Magnetic moments of RbSrVO3 (Cmce)

The starting structure is that of KBaFeO3 (Cmce), with Fe replaced by V, K replaced by Rb, and Ba replaced by Sr.

VASP relaxed the atoms and the lattice in PBE+U, with PBE PAW potentials (O, V_pv, Rb_sv, Sr_sv), a 520 eV cutoff, Gaussian smearing of 0.05 eV, U = 3.25 eV on V d and 4×4×2 k-points along the computed cell's own vectors. r2SCAN was run once at that geometry, with no U, from the same starting spins. The spins are collinear and spin–orbit coupling is left out, so no moment has an orbital part. An atom's moment is the part within a sphere round it, so the atoms' moments needn't add up to the cell's. In a test, such moments on V to Ni lay typically 0.2 to 0.4 μB from measured ordered moments. In a test, a search of spin orders like the one below ended with antiparallel spins for three in four known antiferromagnets, and with parallel ones for seven in eight ferromagnets.

Computing times, on virtual CPUs of a shared Intel Xeon server
Method | k-points | Work | Runs | Total CPU time
PBE+U (VASP) | 4×4×2 | 1 cell of 24 atoms, relaxed | 6 | 4.4 h
r2SCAN (VASP) | 4×4×2 | 1 cell of 24 atoms, fixed geometry | 1 | 73 min
A total includes any relaxation, mostly from another method's geometry, and further runs for band edges, spin states, other properties or references, whose cells and meshes can differ.

A machine-learned potential finds that the relaxed structure, once disturbed, distorts and gains about 8 meV per atom or more. The PBE+U formation energy is against the pure elements, each relaxed by the same method but with no U on V. It includes the fitted corrections of Wang et al. (2021) that the Materials Project uses: −0.687 eV for each O and −1.700 eV for each V. In a test on known compounds, such values lay typically 0.05 eV per atom from measured enthalpies, and over 0.18 in one case of ten. It doesn't show whether the crystal is stable against other compounds.

Property | Method and value
Net spin moment of the 24-atom cell | PBE+U gives 0.00 μB, r2SCAN gives 0.00 μB
Formation energy | PBE+U gives −2.454 eV/atom
Volume | PBE+U gives 17.89 Å³ per atom

In PBE+U the state given has antiparallel spins that cancel, and a gap at the computed k-points. Its spins started with sizes of 3 μB on V. The crystal was first relaxed from a start with parallel spins, and two other patterns of signs were then tried at that geometry. The lower lay 17 meV per atom of V below the first state, so it was relaxed in its turn and is the one given. The first had parallel spins, with a net moment of 8.00 μB for this cell. An order that wasn't tried may lie lower. The relaxation kept the symmetry of the atoms and their starting spins. Any distortions of under 0.02 Å were then averaged out.

The crystal is orthorhombic (Cmce). Its 24-atom cell in JSON:
{"lattice_angstrom": [[2.9476, -5.7688, 0.0], [2.9476, 5.7688, 0.0], [0.0, 0.0, 12.6246]], "species": ["O", "O", "O", "O", "O", "O", "O", "O", "O", "O", "O", "O", "V", "V", "V", "V", "Rb", "Rb", "Rb", "Rb", "Sr", "Sr", "Sr", "Sr"], "fractional": [[0.4659, 0.0341, 0.25], [0.0341, 0.4659, 0.75], [0.5341, 0.9659, 0.75], [0.9659, 0.5341, 0.25], [0.9286, 0.0714, 0.3849], [0.0714, 0.9286, 0.6151], [0.5714, 0.4286, 0.8849], [0.1797, 0.8203, 0.0359], [0.6797, 0.3203, 0.4641], [0.3203, 0.6797, 0.5359], [0.8203, 0.1797, 0.9641], [0.4286, 0.5714, 0.1151], [0.7293, 0.2707, 0.8406], [0.2293, 0.7707, 0.6594], [0.2707, 0.7293, 0.1594], [0.7707, 0.2293, 0.3406], [0.9624, 0.0376, 0.1431], [0.0376, 0.9624, 0.8569], [0.5376, 0.4624, 0.6431], [0.4624, 0.5376, 0.3569], [0.1424, 0.8576, 0.4178], [0.3576, 0.6424, 0.9178], [0.6424, 0.3576, 0.0822], [0.8576, 0.1424, 0.5822]]}

Spin moments in μB, in the same order of atoms:
PBE+U: 0.00 0.00 0.00 0.00 −0.01 0.01 −0.01 0.01 −0.01 0.01 −0.01 0.01 1.81 −1.81 −1.81 1.81 0.00 0.00 0.00 0.00 0.00 0.00 0.00 0.00
r2SCAN: 0.00 0.00 0.00 0.00 0.00 0.00 0.00 0.00 0.00 0.00 0.00 0.00 1.71 −1.71 −1.71 1.71 0.00 0.00 0.00 0.00 0.00 0.00 0.00 0.00